Relaxed structures: UMo6S8

The amount of Cl in UMo6S8 was varied, by putting it in place of one S atom (3-fold site) in cells of 30 and 15 atoms. In each cell the atoms and the lattice relaxed.

Cl substituting for S (3-fold site) in UMo6S8 (R-3), 6.25% Cl, spin-polarized, relaxed in PBEsol:
{"group": "R3", "cell": {"a": 8.877, "c": 22.765}, "sites": [["Cl", "3a", 0, 0, 0.619], ["Mo", "9b", 0.0186, 0.8376, 0.7995], ["Mo", "9b", 0.0196, 0.8379, 0.299], ["Mo", "9b", 0.1705, 0.4849, 0.3688], ["Mo", "9b", 0.1717, 0.4851, 0.8674], ["S", "3a", 0, 0, 0.1202], ["S", "3a", 0, 0, 0.3793], ["S", "3a", 0, 0, 0.8801], ["S", "9b", 0.0083, 0.3828, 0.1238], ["S", "9b", 0.0091, 0.3836, 0.6242], ["S", "9b", 0.0494, 0.7077, 0.7096], ["S", "9b", 0.0511, 0.7084, 0.2091], ["U", "3a", 0, 0, 0.0003], ["U", "3a", 0, 0, 0.497]]}
